Relaxed structures from a DFT study of Na on Si's site in Si3N4 (P31c)

They can include metastable forms and reference structures, such as a clean host or a free molecule. Learned potentials proposed many of the starting structures, and made any amorphous part.

A periodic cell (N48NaSi35, charge -3), relaxed in r2SCAN:
84
Lattice="3.8763 -6.7139 5.6197 -7.7525 0 5.6197 -3.8763 -6.7139 -5.6197" pbc="T T T"
N -3.843 -6.754 -3.991
N -2.699 -8.882 -2.598
N -6.356 -6.725 -2.567
N -2.558 -4.616 -2.598
N -5.058 -9.329 -1.303
N -8.795 -6.389 -1.257
N -1.02 -6.357 -1.26
N -1.143 -2.65 -1.275
N -3.9 -6.656 -1.222
Si -5.522 -6.104 -1.163
Si -2.556 -5.577 -1.167
N -5.699 -4.382 -1.155
Si -3.574 -8.397 -1.146
Na -1.326 -10.101 -0.036
Si -6.169 -9.592 -0.004
Si -7.968 -7.252 0.003
Si -0.19 -7.261 -0.01
Si -5.251 -3.25 0.032
Si -2.307 -2.882 0.002
N -6.325 -6.736 0.234
N -2.682 -4.565 0.225
N -2.86 -8.703 0.272
N -8.763 -7.044 1.549
N -1.054 -7.012 1.513
N -1.687 -2.309 1.529
N -5.616 -9.022 1.56
Si -2.59 -7.83 1.616
N -5.014 -4.046 1.557
Si -1.617 -0.55 1.647
Si 0.295 -11.739 1.682
Si -10.303 -7.87 1.653
Si -5.508 -7.284 1.665
N -3.907 -6.662 1.715
Si -3.567 -4.996 1.659
N -1.147 -11.023 1.838
N -0.016 -4.512 2.448
N -3.879 -11.183 2.502
N -7.723 -4.478 2.478
Si -4.102 -12.856 2.828
Si -5.221 -10.16 2.821
Si -7.976 -6.162 2.832
Si -0.228 -6.209 2.794
Si 1.577 -3.864 2.768
Si -6.17 -3.816 2.803
Si -9.081 -3.444 2.783
Si -1.333 -3.45 2.8
Si -2.298 -10.528 2.855
N -6.494 -11.327 3.024
N -2.65 -8.82 3.048
N 1.325 -6.932 3.04
N -6.325 -6.668 3.05
N -2.634 -4.586 3.039
N -6.539 -2.134 3.028
N 2.288 -4.652 3.999
N -5.537 -4.376 4.316
N -4.961 -9.388 4.352
N -1.032 -6.394 4.354
Si 2.231 -6.224 4.365
Si -6.487 -12.296 4.471
Si -3.55 -8.413 4.455
N -3.879 -6.705 4.487
Si -5.507 -6.11 4.481
Si -2.561 -5.581 4.462
Si -7.428 -1.724 4.461
N -7.53 -8.757 5.107
N -0.011 -8.948 5.316
N -3.857 -2.212 5.262
Si -6.201 -9.583 5.581
Si -0.218 -7.254 5.627
Si -5.195 -3.248 5.579
N 1.43 -6.759 5.826
N -2.672 -4.567 5.846
N -6.483 -2.126 5.826
N -6.573 -11.283 5.85
N -2.624 -8.78 5.862
N -6.322 -6.568 5.912
N -5.503 -9.043 7.115
N -5.021 -4.033 7.084
N -1.031 -7.005 7.165
Si -2.574 -7.801 7.281
Si -5.531 -7.311 7.253
N -3.899 -6.691 7.296
Si -3.597 -4.981 7.286
N -3.871 -6.773 10.078

A periodic cell (N48NaSi35, charge -1), relaxed in r2SCAN:
84
Lattice="3.8763 -6.7139 5.6197 -7.7525 0 5.6197 -3.8763 -6.7139 -5.6197" pbc="T T T"
N -3.849 -6.683 -4.009
N -2.659 -8.841 -2.638
N -6.345 -6.712 -2.578
N -2.631 -4.557 -2.615
N -1.605 -11.207 -1.439
N -8.789 -6.371 -1.263
N -1.143 -6.428 -1.317
N -4.916 -9.372 -1.226
Si -3.486 -8.336 -1.212
N -3.922 -6.661 -1.209
Si -5.539 -6.113 -1.164
Si -2.625 -5.53 -1.211
N -5.637 -4.387 -1.174
N -1.13 -2.635 -1.247
Si -6.152 -9.593 -0.005
Si -0.9 -7.557 -0.037
Si -7.981 -7.263 -0.01
Si -5.221 -3.262 0.049
Si -2.285 -2.877 0.022
N -2.403 -8.485 0.123
Na -3.067 -10.849 0.25
N -6.337 -6.75 0.216
N -2.684 -4.561 0.219
N -5.505 -9.028 1.524
N -8.768 -7.027 1.523
N -1.664 -2.288 1.549
Si 0.236 -11.639 1.619
Si -10.311 -7.82 1.614
Si -5.517 -7.286 1.635
N -1.103 -6.947 1.577
N -5.021 -4.072 1.577
Si -1.605 -0.53 1.634
N -1.189 -10.852 1.671
Si -2.593 -7.789 1.709
N -3.913 -6.676 1.683
Si -3.551 -4.989 1.661
N -3.845 -11.185 2.49
N 0.035 -4.479 2.451
N -7.732 -4.518 2.55
Si -4.096 -12.867 2.825
Si -5.189 -10.159 2.82
Si -7.991 -6.2 2.836
Si -0.185 -6.165 2.784
Si -6.176 -3.846 2.839
Si 1.631 -3.838 2.814
Si -1.283 -3.434 2.804
Si -2.238 -10.527 2.865
Si -9.068 -3.473 2.85
N -6.481 -11.296 3.01
N -2.67 -8.839 3.04
N 1.396 -6.826 3.008
N -6.346 -6.731 3.022
N -2.603 -4.561 3.037
N -6.52 -2.15 3.036
N -4.941 -9.384 4.352
N -3.841 -6.704 4.447
N -0.987 -6.369 4.351
Si -5.502 -6.206 4.427
Si 2.273 -6.125 4.379
Si -2.531 -5.575 4.446
N -5.574 -4.455 4.37
Si -6.47 -12.256 4.458
Si -3.526 -8.409 4.468
Si -7.417 -1.701 4.455
N 0.011 -8.949 5.332
N -3.848 -2.239 5.271
N -7.122 -8.231 5.391
Si -0.201 -7.261 5.62
Si -5.205 -3.28 5.599
Si -6.056 -9.574 5.66
N -6.586 -11.193 5.809
N -6.26 -7.049 5.756
N 1.435 -6.714 5.819
N -2.628 -4.57 5.84
N -6.468 -2.109 5.815
N -2.6 -8.794 5.856
N -5.013 -4.09 7.101
N -5.399 -9.087 7.186
N -1.016 -7.003 7.158
Si -2.544 -7.823 7.282
Si -5.473 -7.375 7.289
N -3.869 -6.702 7.273
Si -3.555 -4.998 7.262
N -3.85 -6.731 10.062

A periodic cell (N48NaSi35, charge +1), relaxed in r2SCAN:
84
Lattice="3.8763 -6.7139 5.6197 -7.7525 0 5.6197 -3.8763 -6.7139 -5.6197" pbc="T T T"
N -3.847 -6.684 -4.003
N -2.696 -8.856 -2.69
N -6.302 -6.718 -2.572
N -2.617 -4.581 -2.608
N -1.628 -11.2 -1.418
Si -3.545 -8.391 -1.307
N -8.756 -6.388 -1.263
N -0.987 -6.276 -1.278
N -4.943 -9.392 -1.239
N -3.85 -6.708 -1.176
Si -5.498 -6.13 -1.154
Si -2.578 -5.534 -1.188
N -5.588 -4.404 -1.192
N -1.122 -2.64 -1.244
N -1.168 -8.525 -0.513
Si -6.158 -9.6 -0.002
Si -7.951 -7.272 -0.004
Si -5.201 -3.274 0.037
Si -2.281 -2.88 0.025
N -2.343 -8.561 0.066
Si -0.284 -7.06 0.085
Na -3.172 -10.977 0.238
N -6.298 -6.762 0.225
N -2.66 -4.568 0.226
N -5.473 -9.042 1.517
N -8.75 -7.024 1.529
N -1.662 -2.299 1.547
Si 0.236 -11.656 1.634
N -1.163 -10.807 1.624
Si -10.301 -7.812 1.591
Si -5.468 -7.301 1.637
N -1.012 -6.913 1.61
N -5.007 -4.086 1.564
Si -1.595 -0.551 1.632
Si -2.484 -7.759 1.721
N -3.845 -6.707 1.654
Si -3.536 -4.995 1.658
N -3.822 -11.194 2.514
N -7.723 -4.474 2.469
N 0.045 -4.481 2.466
Si -4.06 -12.89 2.833
Si -5.188 -10.19 2.786
Si -7.94 -6.159 2.777
Si -6.157 -3.82 2.817
Si 1.645 -3.837 2.806
Si -1.292 -3.452 2.789
Si -2.205 -10.54 2.853
Si -0.155 -6.134 2.877
Si -9.071 -3.47 2.88
N -6.474 -11.317 3.007
N -2.633 -8.839 3.022
N 1.415 -6.829 3.027
N -6.313 -6.724 3.019
N -2.598 -4.585 3.038
N -6.527 -2.139 3.017
N -4.959 -9.347 4.329
N -5.575 -4.425 4.35
Si -6.442 -12.317 4.42
Si -3.485 -8.375 4.442
N -0.992 -6.375 4.388
Si -5.499 -6.158 4.438
Si 2.29 -6.125 4.395
Si -7.408 -1.707 4.446
N -3.857 -6.698 4.455
Si -2.533 -5.569 4.461
N 0.02 -8.956 5.323
N -3.838 -2.24 5.278
Si -0.186 -7.277 5.638
Si -5.201 -3.269 5.597
Si -5.677 -9.865 5.734
N -6.507 -11.285 5.823
N -2.607 -8.815 5.843
N -6.345 -6.877 5.793
N 1.446 -6.72 5.825
N -6.457 -2.098 5.801
N -2.621 -4.572 5.85
N -5.006 -4.088 7.099
N -5.468 -9.068 7.176
N -1 -7.016 7.168
N -3.874 -6.712 7.249
Si -2.536 -7.82 7.271
Si -5.492 -7.32 7.263
Si -3.559 -5.004 7.257
N -3.843 -6.739 10.057

A periodic cell (N48NaSi35, charge +3), relaxed in r2SCAN:
84
Lattice="3.8763 -6.7139 5.6197 -7.7525 0 5.6197 -3.8763 -6.7139 -5.6197" pbc="T T T"
N -3.856 -6.644 -3.993
N -2.595 -8.799 -2.607
N -6.295 -6.697 -2.595
N -2.655 -4.539 -2.63
N -4.958 -9.358 -1.256
N -8.743 -6.37 -1.277
N -0.998 -6.326 -1.313
N -5.488 -4.407 -1.341
N -1.121 -2.595 -1.26
Si -3.464 -8.435 -1.18
N -3.823 -6.743 -1.162
Si -5.464 -6.151 -1.185
Si -2.594 -5.547 -1.218
N -1.786 -11.036 -1.119
N -1.367 -10.006 0.044
Si -6.181 -9.553 -0.019
Si -7.941 -7.24 -0.008
Si -5.181 -3.292 -0.021
Si -2.257 -2.884 0.012
Si -0.212 -6.692 0.099
Na -3.817 -11.16 0.155
N -2.495 -8.981 0.217
N -6.284 -6.733 0.203
N -2.609 -4.582 0.202
N -1.203 -10.725 1.353
N -5.509 -9.023 1.513
N -8.752 -6.972 1.514
N -5 -4.118 1.515
N -1.64 -2.298 1.532
Si 0.308 -11.65 1.576
Si -2.469 -7.879 1.613
Si -10.285 -7.781 1.626
Si -5.442 -7.288 1.613
N -0.956 -6.984 1.563
N -3.789 -6.755 1.599
Si -3.512 -5.027 1.621
Si -1.593 -0.569 1.645
N -3.848 -11.184 2.482
N -7.728 -4.438 2.475
N 0.06 -4.445 2.507
Si -7.908 -6.132 2.749
Si -4.056 -12.892 2.82
Si -2.27 -10.519 2.773
Si -5.208 -10.148 2.782
Si -6.137 -3.797 2.799
Si 1.639 -3.763 2.846
Si -1.311 -3.419 2.801
Si -0.159 -6.112 2.879
Si -9.074 -3.425 2.867
N -6.486 -11.28 3.015
N -2.572 -8.836 3.017
N -6.277 -6.678 2.996
N 1.496 -6.613 3.047
N -2.577 -4.6 3.004
N -6.515 -2.112 3.02
N -4.944 -9.306 4.315
N -5.55 -4.386 4.348
Si -6.399 -12.291 4.407
Si -3.448 -8.365 4.421
N -3.828 -6.693 4.432
N -0.975 -6.372 4.383
Si -5.445 -6.11 4.398
Si -2.529 -5.561 4.439
Si 2.296 -6.089 4.513
Si -7.4 -1.673 4.451
N 0.044 -8.969 5.297
N -3.865 -2.213 5.293
Si -0.187 -7.311 5.633
Si -5.217 -3.247 5.63
Si -5.682 -9.786 5.72
N -6.484 -11.235 5.797
N -2.585 -8.83 5.824
N -6.3 -6.74 5.804
N -2.606 -4.548 5.829
N -6.483 -2.078 5.84
N 1.434 -6.714 5.857
N -0.991 -7.008 7.15
N -5.521 -8.992 7.181
N -3.834 -6.693 7.237
Si -3.526 -4.988 7.243
N -4.998 -4.077 7.167
Si -2.519 -7.824 7.255
Si -5.455 -7.241 7.282
N -3.839 -6.673 10.079

A periodic cell (N48NaSi35, charge -2, atomic moments summing to 0.7 μB), relaxed in r2SCAN:
84
Lattice="3.8763 -6.7139 5.6197 -7.7525 0 5.6197 -3.8763 -6.7139 -5.6197" pbc="T T T"
N -3.849 -6.706 -4
N -2.662 -8.839 -2.634
N -6.337 -6.714 -2.574
N -2.616 -4.57 -2.6
N -1.585 -11.222 -1.44
N -8.771 -6.39 -1.268
N -1.074 -6.385 -1.302
N -1.138 -2.632 -1.264
N -4.912 -9.352 -1.215
Si -3.441 -8.327 -1.174
N -3.901 -6.648 -1.212
Si -5.517 -6.11 -1.164
Si -2.577 -5.546 -1.19
N -5.643 -4.382 -1.17
Si -6.144 -9.587 0.004
Si -0.549 -7.459 -0.016
Si -7.958 -7.256 -0.004
Si -5.228 -3.254 0.047
Si -2.282 -2.88 0.02
N -2.385 -8.474 0.125
N -6.313 -6.745 0.224
N -2.665 -4.561 0.231
Na -3.003 -10.837 0.254
N -5.522 -9.018 1.541
N -8.756 -7.025 1.525
Si 0.255 -11.673 1.637
Si -10.3 -7.824 1.622
N -1.031 -6.982 1.599
N -5.013 -4.061 1.572
N -1.663 -2.295 1.552
Si -1.603 -0.539 1.64
N -1.171 -10.882 1.695
Si -2.541 -7.796 1.658
Si -5.493 -7.27 1.657
N -3.882 -6.671 1.696
Si -3.543 -4.986 1.668
N -3.845 -11.178 2.493
N -7.739 -4.477 2.502
N 0.045 -4.473 2.485
Si -4.088 -12.865 2.825
Si -5.2 -10.157 2.827
Si -7.982 -6.166 2.824
Si -0.175 -6.159 2.815
Si -6.177 -3.829 2.825
Si 1.647 -3.824 2.83
Si -9.096 -3.442 2.806
Si -1.274 -3.427 2.828
Si -2.235 -10.514 2.867
N -6.469 -11.328 3.016
N -2.674 -8.826 3.034
N 1.395 -6.831 3.033
N -6.334 -6.68 3.024
N -2.601 -4.559 3.048
N -6.535 -2.136 3.021
N -4.965 -9.377 4.358
N -1.004 -6.371 4.368
Si 2.281 -6.137 4.376
N -5.566 -4.407 4.352
Si -7.42 -1.71 4.449
Si -6.454 -12.292 4.468
Si -3.548 -8.4 4.459
N -3.886 -6.697 4.475
Si -5.556 -6.16 4.489
Si -2.555 -5.578 4.458
N -7.54 -8.856 5.053
N 0.011 -8.948 5.335
N -3.836 -2.228 5.273
Si -6.148 -9.634 5.616
Si -0.204 -7.259 5.628
Si -5.197 -3.262 5.599
N -2.609 -8.785 5.849
N -6.412 -6.795 5.82
N 1.434 -6.713 5.826
N -2.636 -4.566 5.849
N -6.467 -2.103 5.813
N -6.514 -11.299 5.854
N -5.524 -9.048 7.139
N -5.001 -4.056 7.111
Si -5.556 -7.316 7.223
N -1.024 -7.001 7.163
Si -2.569 -7.807 7.273
N -3.903 -6.701 7.265
Si -3.567 -4.999 7.273
N -3.848 -6.747 10.064

A periodic cell (N48NaSi35, atomic moments summing to 0.7 μB), relaxed in r2SCAN:
84
Lattice="3.8763 -6.7139 5.6197 -7.7525 0 5.6197 -3.8763 -6.7139 -5.6197" pbc="T T T"
N -3.852 -6.689 -4.01
N -2.643 -8.83 -2.628
N -6.34 -6.707 -2.58
N -2.646 -4.545 -2.62
N -1.699 -11.24 -1.414
N -8.78 -6.37 -1.265
N -1.146 -6.419 -1.322
N -4.913 -9.366 -1.225
Si -3.481 -8.334 -1.202
N -3.921 -6.662 -1.212
Si -5.535 -6.118 -1.164
Si -2.628 -5.529 -1.21
N -5.618 -4.385 -1.199
N -1.132 -2.626 -1.247
Si -6.154 -9.587 -0.005
Si -0.896 -7.546 -0.04
Si -7.975 -7.26 -0.008
Si -5.214 -3.262 0.045
Si -2.282 -2.881 0.023
N -2.391 -8.494 0.126
Na -3.201 -10.891 0.234
N -6.334 -6.743 0.216
N -2.683 -4.561 0.216
N -5.505 -9.024 1.522
N -8.768 -7.015 1.52
Si 0.274 -11.668 1.603
Si -10.3 -7.818 1.612
Si -5.514 -7.281 1.636
N -1.097 -6.944 1.577
N -5.023 -4.075 1.57
N -1.66 -2.296 1.552
Si -1.607 -0.551 1.647
N -1.164 -10.839 1.675
Si -2.591 -7.784 1.705
N -3.91 -6.675 1.68
Si -3.551 -4.989 1.659
N -3.853 -11.188 2.479
N 0.044 -4.474 2.474
N -7.738 -4.513 2.552
Si -4.094 -12.877 2.823
Si -5.199 -10.149 2.819
Si -7.986 -6.196 2.836
Si -0.19 -6.165 2.789
Si -6.175 -3.849 2.838
Si 1.628 -3.809 2.791
Si -9.066 -3.461 2.849
Si -1.292 -3.432 2.815
Si -2.274 -10.523 2.868
N -6.491 -11.29 3.015
N -2.667 -8.84 3.034
N 1.41 -6.798 3.009
N -6.345 -6.727 3.02
N -2.6 -4.565 3.035
N -6.518 -2.152 3.037
N -4.933 -9.386 4.351
N -3.838 -6.703 4.447
N -0.98 -6.364 4.357
Si -5.5 -6.204 4.425
Si 2.279 -6.181 4.406
Si -2.53 -5.574 4.447
N -5.569 -4.455 4.371
Si -6.45 -12.261 4.452
Si -3.521 -8.405 4.467
Si -7.409 -1.708 4.457
N 0.017 -8.95 5.329
N -3.849 -2.235 5.276
N -7.121 -8.227 5.386
Si -0.208 -7.269 5.625
Si -5.201 -3.282 5.599
Si -6.052 -9.566 5.655
N -6.593 -11.188 5.794
N -6.261 -7.046 5.754
N 1.432 -6.716 5.837
N -2.621 -4.567 5.84
N -6.467 -2.115 5.823
N -2.594 -8.797 5.852
N -5.004 -4.091 7.113
N -5.407 -9.078 7.186
N -1.016 -7.006 7.16
Si -2.543 -7.829 7.282
Si -5.465 -7.366 7.28
N -3.862 -6.703 7.274
Si -3.543 -5.004 7.255
N -3.839 -6.729 10.07

A periodic cell (N48NaSi35, charge +2, atomic moments summing to 0.7 μB), relaxed in r2SCAN:
84
Lattice="3.8763 -6.7139 5.6197 -7.7525 0 5.6197 -3.8763 -6.7139 -5.6197" pbc="T T T"
N -3.853 -6.646 -3.993
N -2.597 -8.806 -2.616
N -6.285 -6.684 -2.588
N -2.615 -4.578 -2.637
N -4.957 -9.356 -1.262
N -0.942 -6.465 -1.292
N -8.743 -6.337 -1.257
N -5.477 -4.405 -1.332
N -1.115 -2.571 -1.301
Si -3.477 -8.433 -1.205
N -3.788 -6.747 -1.154
Si -5.43 -6.145 -1.177
Si -2.472 -5.605 -1.2
N -1.782 -11.025 -1.059
Si -6.179 -9.537 -0.015
Si -0.043 -7.339 -0.031
Si -7.924 -7.209 0.004
Si -5.174 -3.28 -0.017
Si -2.233 -2.896 -0.022
N -1.647 -10.181 0.116
Na -3.94 -11.23 0.164
N -2.489 -9.019 0.212
N -6.256 -6.726 0.208
N -2.582 -4.587 0.186
N -1.267 -10.748 1.365
N -5.496 -9.013 1.508
N -0.881 -7.113 1.524
N -8.738 -6.961 1.519
N -4.979 -4.116 1.508
N -1.635 -2.299 1.519
Si 0.338 -11.655 1.563
Si -10.269 -7.772 1.619
Si -5.419 -7.277 1.632
N -3.753 -6.759 1.597
Si -3.488 -5.028 1.601
Si -1.591 -0.572 1.649
Si -2.423 -7.874 1.663
N -3.867 -11.173 2.498
N -7.711 -4.442 2.506
N 0.062 -4.449 2.52
Si -4.06 -12.882 2.835
Si -2.313 -10.518 2.83
Si -5.219 -10.099 2.832
Si -7.898 -6.139 2.797
Si -0.142 -6.148 2.793
Si -6.123 -3.798 2.801
Si 1.623 -3.767 2.817
Si -9.074 -3.4 2.783
Si -1.308 -3.427 2.788
N -6.485 -11.253 3.021
N -2.627 -8.848 3.045
N -6.243 -6.655 3.012
N 1.538 -6.549 3.05
N -2.568 -4.6 2.994
N -6.485 -2.104 3.016
N -5.036 -9.252 4.335
N -0.956 -6.379 4.343
N -5.493 -4.352 4.336
N -3.815 -6.684 4.44
Si -5.435 -6.077 4.444
Si -2.517 -5.573 4.424
Si -7.387 -1.664 4.435
Si -6.396 -12.214 4.454
Si -3.535 -8.383 4.465
Si 2.316 -6.123 4.521
N 0.061 -8.972 5.287
N -3.855 -2.187 5.297
Si -6.263 -9.391 5.6
Si -0.186 -7.316 5.61
Si -5.203 -3.23 5.625
N -6.612 -11.113 5.768
N -2.569 -8.816 5.823
N -2.59 -4.539 5.817
N -6.477 -2.071 5.836
N 1.435 -6.703 5.863
N -6.229 -6.626 5.859
N -0.969 -6.998 7.142
N -5.581 -8.943 7.169
Si -3.5 -4.979 7.246
N -4.971 -4.05 7.179
Si -2.501 -7.818 7.253
Si -5.422 -7.214 7.275
N -3.792 -6.678 7.26
N -3.812 -6.654 10.092

A periodic cell (N48NaSi35, charge -3), relaxed in r2SCAN:
84
Lattice="3.8763 -6.7139 5.6197 -7.7525 0 5.6197 -3.8763 -6.7139 -5.6197" pbc="T T T"
N -3.875 -6.727 -3.984
N -2.637 -8.84 -2.618
N -6.322 -6.713 -2.594
N -2.615 -4.635 -2.593
N -1.525 -11.145 -1.326
N -5.129 -9.257 -1.335
N -8.8 -6.427 -1.301
N -1.031 -6.403 -1.276
N -1.172 -2.62 -1.285
Si -3.552 -8.495 -1.159
N -3.852 -6.776 -1.16
N -5.502 -4.498 -1.225
Si -5.481 -6.205 -1.134
Si -2.568 -5.621 -1.132
Si -5.275 -3.216 -0.063
Si -1.391 -10.006 0.014
Si -6.193 -9.592 -0.019
Si -8.02 -7.293 -0.024
Si -0.184 -7.23 0.029
Si -2.34 -2.884 -0.022
N -2.789 -9.174 0.098
N -6.408 -6.786 0.183
N -2.696 -4.549 0.201
N -5.601 -9.025 1.528
N -8.813 -7.005 1.505
N -0.812 -6.808 1.468
N -5.013 -3.877 1.541
N -1.691 -2.31 1.498
Si 0.317 -11.736 1.642
N -1.147 -10.853 1.551
Si -10.321 -7.85 1.635
Si -5.573 -7.261 1.633
N -4.174 -6.463 1.647
Si -3.638 -4.948 1.632
Si -1.631 -0.578 1.634
Na -2.614 -7.809 1.696
N -3.857 -11.194 2.526
N -7.749 -4.474 2.489
N 0.038 -4.41 2.595
Si -4.078 -12.871 2.81
Si -5.202 -10.137 2.805
Si -8.01 -6.169 2.817
Si -0.167 -6.126 2.781
Si -6.177 -3.789 2.786
Si 1.621 -3.808 2.841
Si -9.112 -3.452 2.805
Si -1.361 -3.425 2.803
Si -2.262 -10.55 2.878
N -6.485 -11.315 3.006
N -6.425 -6.765 3.048
N 1.481 -6.671 3.028
N -2.638 -4.568 3.005
N -6.549 -2.117 3.069
N -2.487 -9.007 3.369
N -5.064 -9.322 4.345
N -0.987 -6.353 4.338
N -5.573 -4.428 4.308
Si -6.435 -12.294 4.44
N -3.841 -6.732 4.427
Si -5.475 -6.18 4.378
Si 2.291 -6.129 4.439
Si -2.546 -5.596 4.396
Si -3.539 -8.452 4.485
Si -7.451 -1.712 4.467
N -7.781 -8.946 5.338
N -0.012 -8.91 5.258
N -3.919 -2.265 5.296
Si -6.213 -9.583 5.616
Si -0.212 -7.232 5.595
Si -5.248 -3.313 5.603
N -6.528 -11.294 5.836
N -6.232 -6.793 5.771
N 1.439 -6.719 5.824
N -2.67 -4.58 5.803
N -6.525 -2.148 5.839
N -2.697 -8.831 5.937
N -5.03 -4.107 7.137
N -5.575 -9.032 7.162
Si -5.494 -7.288 7.245
N -1.008 -7.018 7.151
Si -3.545 -5.008 7.24
Si -2.545 -7.828 7.299
N -3.854 -6.703 7.284
N -3.848 -6.731 10.1

A periodic cell (N48NaSi35, charge -1, atomic moments summing to 1.4 μB), relaxed in r2SCAN:
84
Lattice="3.8763 -6.7139 5.6197 -7.7525 0 5.6197 -3.8763 -6.7139 -5.6197" pbc="T T T"
N -3.899 -6.709 -3.958
N -2.688 -8.808 -2.599
N -6.351 -6.699 -2.586
N -2.652 -4.584 -2.583
N -1.668 -11.101 -1.282
N -5.096 -9.286 -1.305
N -8.814 -6.412 -1.287
N -1.046 -6.396 -1.289
N -5.569 -4.434 -1.269
N -1.194 -2.604 -1.29
Si -3.59 -8.421 -1.155
N -3.887 -6.718 -1.087
Si -5.53 -6.142 -1.148
Si -2.564 -5.589 -1.137
Si -1.378 -9.981 0.032
Si -6.221 -9.6 -0.017
Si -8.012 -7.271 -0.013
Si -0.245 -7.222 0.04
Si -5.294 -3.237 -0.036
Si -2.345 -2.868 -0.012
N -2.796 -9.066 0.185
N -6.378 -6.757 0.206
N -2.698 -4.544 0.209
N -5.639 -9.039 1.524
N -8.817 -7.003 1.514
N -0.909 -6.948 1.515
N -5.037 -3.975 1.525
N -1.728 -2.287 1.51
Si 0.301 -11.729 1.64
N -1.159 -10.813 1.56
Si -10.336 -7.829 1.632
Si -5.538 -7.308 1.631
N -3.978 -6.637 1.622
Si -3.602 -4.981 1.631
Si -1.658 -0.559 1.639
N -3.919 -11.214 2.48
N -7.763 -4.472 2.476
N -0.001 -4.393 2.517
Si -0.242 -6.087 2.743
Si -4.121 -12.884 2.808
Si -2.375 -10.518 2.821
Si -5.24 -10.141 2.798
Na -0.246 -8.814 2.819
Si -7.999 -6.166 2.802
Si -6.194 -3.793 2.788
Si 1.572 -3.777 2.824
Si -9.101 -3.444 2.8
Si -1.381 -3.406 2.794
N -6.531 -11.309 3.014
N -6.379 -6.715 3.013
N 1.418 -6.659 3.017
N -2.652 -4.56 3.005
N -6.588 -2.115 3.028
N -2.589 -8.921 3.133
N -5.078 -9.313 4.327
N -3.885 -6.703 4.337
N -1.012 -6.347 4.329
N -5.597 -4.396 4.318
Si -6.458 -12.289 4.441
Si -3.546 -8.431 4.369
Si -5.515 -6.141 4.398
Si 2.231 -6.115 4.44
Si -2.567 -5.588 4.394
Si -7.47 -1.687 4.449
N -0.036 -8.915 5.238
N -7.798 -8.933 5.328
N -3.922 -2.24 5.282
Si -6.218 -9.576 5.597
Si -0.245 -7.217 5.605
Si -5.263 -3.278 5.603
N -6.562 -11.278 5.833
N -2.698 -8.807 5.848
N -6.294 -6.756 5.777
N 1.406 -6.713 5.831
N -2.706 -4.58 5.8
N -6.54 -2.111 5.829
N -1.042 -7.031 7.147
N -5.055 -4.073 7.148
N -5.636 -9.014 7.171
Si -5.527 -7.259 7.232
N -3.892 -6.696 7.239
Si -3.579 -4.996 7.241
Si -2.587 -7.828 7.251
N -3.895 -6.702 10.082

A periodic cell (N48NaSi35, charge +1), relaxed in r2SCAN:
84
Lattice="3.8763 -6.7139 5.6197 -7.7525 0 5.6197 -3.8763 -6.7139 -5.6197" pbc="T T T"
N -3.907 -6.686 -4.012
N -2.695 -8.873 -2.699
N -6.342 -6.688 -2.613
N -2.71 -4.562 -2.635
N -1.725 -11.152 -1.387
N -5.562 -4.371 -1.36
N -4.989 -9.371 -1.264
N -8.787 -6.388 -1.283
N -1.06 -6.399 -1.319
N -1.193 -2.632 -1.322
Si -3.445 -8.523 -1.163
Si -5.484 -6.152 -1.201
Si -2.589 -5.594 -1.209
N -3.842 -6.779 -1.142
Si -1.549 -9.918 -0.163
Si -6.173 -9.608 -0.019
Si -7.951 -7.253 -0.019
Si -0.346 -7.254 0.001
Si -5.252 -3.297 -0.018
Si -2.304 -2.903 -0.005
N -6.286 -6.733 0.207
N -2.668 -4.59 0.191
N -1.246 -10.712 1.44
N -5.543 -9.038 1.502
N -8.787 -7.024 1.499
N -5.035 -4.165 1.494
N -1.705 -2.307 1.518
Si 0.239 -11.694 1.564
Si -10.333 -7.817 1.58
Si -5.435 -7.322 1.628
N -1.23 -7.067 1.593
Si -3.514 -5.046 1.637
Si -1.651 -0.574 1.618
N -2.583 -7.755 1.75
N -3.74 -6.787 1.737
N -7.769 -4.505 2.449
N -0.039 -4.486 2.416
N -3.917 -11.167 2.479
Si -2.375 -10.478 2.727
Si 1.543 -3.842 2.708
Si -4.112 -12.868 2.805
Si -5.277 -10.151 2.792
Si -7.968 -6.197 2.771
Si -0.329 -6.121 2.823
Si -6.194 -3.85 2.768
Si -9.103 -3.472 2.761
Si -1.348 -3.42 2.803
Na -0.048 -8.945 2.915
N -6.546 -11.314 3.002
N -2.646 -8.7 2.958
N 1.312 -6.755 3.006
N -6.313 -6.7 2.993
N -2.628 -4.584 3.028
N -6.581 -2.161 2.974
N -5.081 -9.299 4.31
N -5.6 -4.394 4.311
Si -6.468 -12.312 4.422
Si -3.601 -8.36 4.423
N -1.075 -6.412 4.36
Si 2.2 -6.157 4.406
Si -7.464 -1.712 4.404
N -3.933 -6.68 4.486
Si -5.57 -6.123 4.453
Si -2.602 -5.575 4.455
N -0.017 -8.954 5.293
N -7.874 -8.922 5.282
N -3.864 -2.228 5.273
Si -6.27 -9.586 5.565
Si -0.249 -7.253 5.636
Si -5.231 -3.254 5.566
N -6.595 -11.274 5.786
N -2.654 -8.835 5.796
N -6.442 -6.721 5.843
N 1.394 -6.726 5.818
N -2.679 -4.573 5.832
N -6.515 -2.097 5.776
N -5.658 -9.033 7.128
N -5.061 -4.113 7.078
Si -2.596 -7.84 7.231
Si -5.562 -7.286 7.232
N -1.06 -7.018 7.154
N -3.928 -6.723 7.246
Si -3.593 -5.016 7.232
N -3.913 -6.726 10.028
